Relaxed structures from a DFT study of V on Si's site in Si3N4 (P63/m)

They can include metastable forms, forms that only their symmetry keeps from distorting, and reference structures, such as a clean host or a free molecule. Many lattices were held, and may come from another functional.

A supercell with the defect (48 N, 35 Si and 1 V atoms, charge -1, net moment 2 μB), relaxed in r2SCAN:
84
Lattice="3.8027 -6.5864 5.8111 -7.6053 0 5.8111 -3.8027 -6.5864 -5.8111" pbc="T T T"
N -2.79 -8.754 -2.178
N -2.41 -4.589 -2.175
N -6.264 -6.421 -2.146
Si -4.026 -3.947 -2.136
N -1.11 -11.057 -0.914
Si -3.581 -9.286 -0.727
N -5.164 -8.559 -0.716
N -9.007 -6.8 -0.737
N -1.456 -6.765 -0.736
Si -6.225 -5.441 -0.718
Si -1.589 -5.043 -0.73
N -4.807 -4.446 -0.67
N -1.38 -1.959 -0.734
V -0.321 -10.429 0.729
N -7.601 -8.777 0.716
N -2.742 -8.806 0.727
N 0.026 -8.58 0.734
Si -6.009 -8.107 0.732
Si -8.983 -7.728 0.727
Si -1.395 -7.685 0.729
N -6.203 -6.387 0.741
N -2.408 -4.59 0.736
Si -4.004 -3.918 0.748
N -3.803 -2.2 0.732
Si -2.215 -1.511 0.724
Si -2.457 -12.042 2.211
Si -5.414 -11.662 2.174
N -3.834 -10.992 2.164
Si -3.584 -9.287 2.181
N -5.165 -8.554 2.179
N -9.001 -6.798 2.191
N -1.47 -6.768 2.196
Si -6.223 -5.435 2.187
Si 1.391 -5.417 2.173
Si -9.194 -5.065 2.171
Si -1.587 -5.048 2.19
N -7.589 -4.391 2.203
N -4.812 -4.425 2.188
N 0.005 -4.379 2.182
Si -7.394 -2.678 2.182
Si 0.212 -2.662 2.179
N -1.376 -1.963 2.181
N -1.105 -11.072 2.367
N -6.227 -11.203 3.622
Si -7.824 -10.514 3.595
N -7.602 -8.786 3.631
N -2.79 -8.766 3.631
N -0.018 -8.807 3.646
Si -6.01 -8.11 3.637
Si 1.569 -8.125 3.614
Si -1.388 -7.751 3.628
Si -8.985 -7.743 3.639
N -6.194 -6.382 3.639
N 1.33 -6.415 3.591
N -2.428 -4.601 3.637
Si -4.011 -3.911 3.625
N -6.583 -2.173 3.632
N -3.803 -2.206 3.62
Si -2.214 -1.533 3.644
Si -5.178 -1.157 3.629
Si 1.348 -5.454 5.047
Si -5.393 -11.656 5.089
N -3.789 -10.98 5.063
Si -3.591 -9.269 5.082
N -5.159 -8.539 5.084
N -1.428 -6.802 5.084
Si -6.214 -5.412 5.078
Si -1.609 -5.077 5.086
N -7.599 -4.377 5.091
N -4.822 -4.389 5.062
N -0.031 -4.405 5.085
Si -7.397 -2.659 5.083
N -6.155 -11.232 6.535
N -2.781 -8.774 6.538
Si -5.986 -8.053 6.534
Si -1.385 -7.751 6.535
N 1.386 -6.381 6.534
N -6.129 -6.328 6.526
N -2.447 -4.629 6.529
Si -4.017 -3.905 6.514
N -6.59 -2.159 6.537
N -4.82 -4.395 7.946
N -5.161 -8.54 7.987
N -1.42 -6.801 7.983

A supercell with the defect (120 N, 89 Si and 1 V atoms, charge -1, net moment 2 μB), relaxed in r2SCAN:
210
Lattice="0 -13.1728 0 -11.408 -6.5864 0 0 0 -14.5277" pbc="T T T"
N -9.96 -17.817 -13.801
N -6.584 -15.363 -13.802
N -3.806 -15.367 -13.802
N -11.378 -15.157 -13.801
Si -9.784 -14.631 -13.801
Si -5.192 -14.334 -13.801
N -2.419 -12.961 -13.801
N -9.923 -12.9 -13.801
N -6.262 -11.219 -13.801
Si -7.827 -10.483 -13.801
V -0.321 -10.421 -13.801
N -7.601 -8.772 -13.802
N -2.741 -8.804 -13.801
N -10.393 -8.744 -13.801
Si -6.007 -8.103 -13.802
Si -8.983 -7.725 -13.801
Si -1.394 -7.683 -13.801
N -6.193 -6.379 -13.802
N -2.419 -4.593 -13.801
Si -4.011 -3.909 -13.801
Si -2.217 -1.504 -13.801
Si -9.196 -18.238 -12.355
Si -5.421 -11.663 -12.351
N -3.841 -10.989 -12.35
N -5.164 -8.554 -12.353
Si -7.395 -15.852 -12.346
N -8.961 -15.115 -12.347
N -5.232 -13.387 -12.348
Si -10.018 -11.991 -12.344
Si -2.457 -12.036 -12.315
N -8.629 -10.96 -12.336
Si -3.582 -9.285 -12.347
Si -11.201 -9.243 -12.348
N -8.997 -6.798 -12.336
N -1.462 -6.764 -12.331
Si -6.222 -5.431 -12.347
Si -1.595 -5.045 -12.341
N -7.591 -4.391 -12.323
N -4.81 -4.423 -12.35
N -0.001 -4.375 -12.344
N -1.382 -1.96 -12.344
N -1.11 -11.056 -12.16
N -10.02 -17.783 -10.882
N -6.584 -15.355 -10.89
Si -9.823 -14.694 -10.903
Si -5.188 -14.332 -10.894
N -10.003 -12.962 -10.901
N -2.472 -13.004 -10.863
N -6.242 -11.212 -10.89
Si -7.815 -10.488 -10.887
Si -0.219 -10.525 -10.853
N -10.389 -8.756 -10.891
N -7.595 -8.778 -10.883
N -2.793 -8.76 -10.891
N -0.005 -8.79 -10.882
Si -6.002 -8.106 -10.898
Si -8.98 -7.74 -10.892
Si -1.386 -7.746 -10.898
N -6.184 -6.384 -10.894
N -2.424 -4.597 -10.884
Si -4.018 -3.92 -10.894
N -3.816 -2.21 -10.894
Si -2.228 -1.533 -10.887
Si -9.191 -18.241 -9.442
Si -7.396 -15.85 -9.444
N -8.978 -15.139 -9.445
N -5.224 -13.383 -9.44
Si -10.027 -12.02 -9.444
Si -2.423 -12.028 -9.435
Si -5.394 -11.658 -9.444
N -8.627 -10.996 -9.439
N -3.804 -10.981 -9.438
N -1.014 -11.019 -9.391
Si -11.199 -9.261 -9.443
Si -3.591 -9.266 -9.442
N -5.176 -8.562 -9.441
N -9.008 -6.795 -9.436
N -1.411 -6.794 -9.441
Si -6.223 -5.437 -9.442
Si -1.591 -5.069 -9.441
N -7.599 -4.395 -9.431
N -4.818 -4.423 -9.439
N 0.001 -4.392 -9.439
N -1.378 -1.978 -9.438
N -10.02 -17.788 -7.983
N -11.405 -15.374 -7.983
N -6.587 -15.353 -7.989
Si -9.814 -14.696 -7.992
Si -5.187 -14.332 -7.99
N -9.998 -12.97 -7.991
N -2.405 -12.977 -7.981
N -6.231 -11.207 -7.989
Si -7.815 -10.503 -7.989
Si -0.201 -10.508 -7.974
N -10.391 -8.763 -7.989
N -7.605 -8.788 -7.986
N -2.784 -8.763 -7.988
Si -6.013 -8.113 -7.991
Si -8.985 -7.745 -7.989
Si -1.379 -7.747 -7.991
N -6.192 -6.388 -7.989
N -2.426 -4.621 -7.987
Si -4.011 -3.918 -7.99
N -3.806 -2.202 -7.989
Si -2.215 -1.524 -7.988
Si -9.186 -18.244 -6.538
Si -7.394 -15.852 -6.538
N -8.976 -15.143 -6.538
N -5.216 -13.383 -6.538
Si -10.027 -12.023 -6.538
Si -2.42 -12.024 -6.538
Si -5.392 -11.658 -6.538
N -8.624 -11.003 -6.538
N -3.801 -10.981 -6.538
N -1.015 -11.008 -6.537
Si -11.199 -9.264 -6.538
Si -3.591 -9.265 -6.538
N -5.177 -8.563 -6.538
N -9.01 -6.797 -6.538
N -1.407 -6.797 -6.538
Si -6.219 -5.438 -6.538
Si -1.59 -5.073 -6.538
N -7.596 -4.396 -6.538
N -4.817 -4.419 -6.538
N 0.001 -4.395 -6.538
N -1.377 -1.978 -6.538
N -10.02 -17.788 -5.092
N -11.405 -15.374 -5.092
N -6.587 -15.353 -5.086
Si -9.814 -14.696 -5.083
Si -5.187 -14.332 -5.085
N -9.998 -12.97 -5.084
N -2.405 -12.977 -5.094
N -6.231 -11.207 -5.086
Si -7.815 -10.503 -5.087
Si -0.201 -10.508 -5.101
N -10.391 -8.763 -5.087
N -7.605 -8.788 -5.089
N -2.784 -8.763 -5.087
Si -6.013 -8.113 -5.085
Si -8.985 -7.745 -5.086
Si -1.379 -7.747 -5.084
N -6.192 -6.388 -5.086
N -2.426 -4.621 -5.088
Si -4.011 -3.918 -5.085
N -3.806 -2.202 -5.086
Si -2.215 -1.524 -5.087
N -1.014 -11.02 -3.683
Si -9.191 -18.241 -3.634
Si -7.396 -15.85 -3.632
N -8.978 -15.139 -3.63
N -5.224 -13.383 -3.636
Si -10.027 -12.02 -3.631
Si -2.423 -12.028 -3.64
Si -5.394 -11.658 -3.632
N -8.627 -10.996 -3.637
N -3.804 -10.981 -3.638
Si -11.199 -9.261 -3.633
Si -3.591 -9.266 -3.633
N -5.176 -8.562 -3.635
N -9.008 -6.795 -3.639
N -1.411 -6.794 -3.634
Si -6.223 -5.437 -3.634
Si -1.591 -5.069 -3.634
N -7.599 -4.395 -3.645
N -4.818 -4.423 -3.636
N 0.001 -4.392 -3.637
N -1.378 -1.978 -3.637
N -10.02 -17.783 -2.193
N -6.584 -15.355 -2.185
Si -9.823 -14.694 -2.172
Si -5.188 -14.332 -2.181
N -10.003 -12.962 -2.175
N -2.471 -13.004 -2.213
N -6.242 -11.212 -2.185
Si -7.815 -10.488 -2.188
Si -0.219 -10.525 -2.222
N -10.389 -8.756 -2.185
N -7.595 -8.778 -2.192
N -2.793 -8.76 -2.184
N -0.005 -8.79 -2.193
Si -6.002 -8.106 -2.177
Si -8.98 -7.74 -2.183
Si -1.386 -7.746 -2.177
N -6.185 -6.384 -2.182
N -2.424 -4.597 -2.191
Si -4.018 -3.92 -2.182
N -3.816 -2.21 -2.181
Si -2.228 -1.532 -2.188
N -1.11 -11.056 -0.915
Si -2.457 -12.036 -0.76
N -7.591 -4.391 -0.753
Si -9.196 -18.238 -0.72
Si -7.395 -15.852 -0.73
N -8.961 -15.115 -0.728
N -5.232 -13.387 -0.727
Si -10.018 -11.991 -0.731
Si -5.42 -11.663 -0.724
N -8.629 -10.96 -0.739
N -3.841 -10.989 -0.725
Si -3.582 -9.285 -0.728
Si -11.201 -9.243 -0.728
N -5.164 -8.554 -0.722
N -8.997 -6.798 -0.739
N -1.462 -6.764 -0.744
Si -6.222 -5.431 -0.728
Si -1.595 -5.045 -0.734
N -4.81 -4.423 -0.725
N -0.001 -4.375 -0.731
N -1.382 -1.96 -0.731

A supercell with the defect (48 N, 35 Si and 1 V atoms, charge -1, net moment 2 μB), relaxed in HSE06:
84
Lattice="3.7991 -6.5802 5.8041 -7.5982 0 5.8041 -3.7991 -6.5802 -5.8041" pbc="T T T"
N -2.787 -8.746 -2.176
N -2.411 -4.587 -2.174
N -6.258 -6.419 -2.144
Si -4.027 -3.946 -2.134
N -1.114 -11.047 -0.909
Si -3.575 -9.279 -0.726
N -5.159 -8.556 -0.716
N -8.996 -6.796 -0.737
N -1.454 -6.759 -0.736
Si -6.22 -5.441 -0.717
Si -1.589 -5.039 -0.73
N -4.804 -4.445 -0.67
N -1.378 -1.96 -0.733
V -0.311 -10.426 0.728
N -7.595 -8.773 0.714
N -2.742 -8.794 0.726
N 0.025 -8.577 0.733
Si -6.003 -8.105 0.73
Si -8.973 -7.723 0.726
Si -1.391 -7.678 0.728
N -6.198 -6.386 0.739
N -2.408 -4.588 0.734
Si -4.003 -3.916 0.746
N -3.8 -2.2 0.731
Si -2.213 -1.513 0.723
Si -2.458 -12.035 2.21
Si -5.411 -11.651 2.171
N -3.832 -10.984 2.162
Si -3.579 -9.28 2.178
N -5.16 -8.55 2.177
N -8.99 -6.794 2.189
N -1.467 -6.762 2.193
Si -6.218 -5.434 2.184
Si 1.387 -5.416 2.17
Si -9.183 -5.063 2.169
Si -1.586 -5.044 2.187
N -7.581 -4.389 2.202
N -4.809 -4.425 2.185
N 0.004 -4.376 2.18
Si -7.385 -2.678 2.179
Si 0.213 -2.662 2.176
N -1.374 -1.965 2.178
N -1.109 -11.061 2.359
N -6.225 -11.196 3.619
Si -7.821 -10.507 3.591
N -7.595 -8.782 3.626
N -2.787 -8.757 3.626
N -0.019 -8.801 3.642
Si -6.005 -8.108 3.633
Si 1.567 -8.122 3.61
Si -8.974 -7.737 3.635
Si -1.385 -7.744 3.623
N -6.189 -6.38 3.634
N 1.328 -6.414 3.586
N -2.427 -4.599 3.633
Si -4.01 -3.909 3.62
N -6.576 -2.172 3.627
N -3.8 -2.207 3.615
Si -2.212 -1.537 3.639
Si -5.171 -1.158 3.624
Si 1.343 -5.453 5.04
Si -5.385 -11.647 5.082
N -3.784 -10.972 5.056
Si -3.586 -9.263 5.076
N -5.154 -8.534 5.078
N -1.426 -6.796 5.077
Si -6.211 -5.41 5.071
Si -1.608 -5.072 5.08
N -7.593 -4.375 5.084
N -4.82 -4.388 5.056
N -0.032 -4.403 5.078
Si -7.389 -2.659 5.077
N -6.146 -11.227 6.527
N -2.778 -8.767 6.529
Si -5.982 -8.049 6.526
Si -1.382 -7.744 6.527
N 1.383 -6.378 6.526
N -6.125 -6.325 6.518
N -2.447 -4.627 6.522
Si -4.016 -3.904 6.505
N -6.583 -2.158 6.528
N -4.818 -4.395 7.936
N -5.156 -8.535 7.977
N -1.419 -6.795 7.974

A supercell with the defect (48 N, 35 Si and 1 V atoms, charge -1, net moment 2 μB), relaxed in PBEsol:
84
Lattice="3.8129 -6.6042 5.8211 -7.6259 0 5.8211 -3.8129 -6.6042 -5.8211" pbc="T T T"
N -2.785 -8.779 -2.183
N -6.287 -6.45 -2.152
N -2.421 -4.592 -2.176
Si -4.045 -3.96 -2.14
N -1.112 -11.096 -0.909
Si -3.576 -9.319 -0.73
N -5.166 -8.592 -0.717
N -9.035 -6.805 -0.736
N -1.456 -6.777 -0.737
Si -6.254 -5.467 -0.721
Si -1.596 -5.048 -0.73
N -4.834 -4.463 -0.673
N -1.375 -1.977 -0.735
V -0.363 -10.44 0.729
N -7.622 -8.802 0.716
N -2.729 -8.842 0.728
N 0.027 -8.618 0.735
Si -6.02 -8.143 0.732
Si -9.001 -7.74 0.728
Si -1.391 -7.701 0.73
N -6.227 -6.417 0.74
N -2.423 -4.599 0.737
Si -4.03 -3.931 0.749
N -3.814 -2.211 0.735
Si -2.216 -1.533 0.726
Si -2.467 -12.087 2.21
Si -5.431 -11.684 2.176
N -3.841 -11.026 2.166
Si -3.579 -9.32 2.185
N -5.167 -8.586 2.181
N -9.028 -6.802 2.192
N -1.47 -6.781 2.199
Si -6.254 -5.461 2.189
Si 1.389 -5.445 2.179
Si -9.236 -5.062 2.17
Si -1.595 -5.054 2.194
N -7.617 -4.405 2.203
N -4.84 -4.443 2.192
N 0.005 -4.395 2.187
Si -7.4 -2.691 2.186
Si 0.225 -2.676 2.183
N -1.372 -1.981 2.185
N -1.103 -11.115 2.362
N -6.248 -11.222 3.625
Si -7.852 -10.541 3.602
N -7.622 -8.81 3.633
N -2.784 -8.794 3.637
Si 1.578 -8.162 3.622
Si -6.021 -8.145 3.641
Si -9.001 -7.755 3.642
Si -1.381 -7.766 3.635
N -6.218 -6.412 3.644
N 1.329 -6.446 3.6
N -2.442 -4.607 3.643
Si -4.036 -3.921 3.631
N -6.587 -2.181 3.638
N -3.813 -2.213 3.628
Si -5.183 -1.15 3.637
N -0.017 -8.834 3.654
Si -2.214 -1.551 3.65
Si -5.424 -11.67 5.102
N -3.806 -11.013 5.076
Si -3.587 -9.3 5.091
N -5.163 -8.57 5.091
N -1.429 -6.813 5.092
Si 1.348 -5.481 5.06
Si -6.239 -5.44 5.087
Si -1.617 -5.082 5.095
N -7.618 -4.393 5.101
N -4.846 -4.407 5.072
N -0.03 -4.421 5.093
Si -7.404 -2.672 5.092
N -6.212 -11.236 6.546
N -2.777 -8.799 6.549
Si -5.993 -8.093 6.546
Si -1.38 -7.765 6.547
N -6.15 -6.361 6.538
N 1.384 -6.416 6.545
N -2.46 -4.634 6.541
Si -4.04 -3.915 6.525
N -6.596 -2.167 6.548
N -5.165 -8.572 8.002
N -1.422 -6.811 7.997
N -4.844 -4.41 7.961
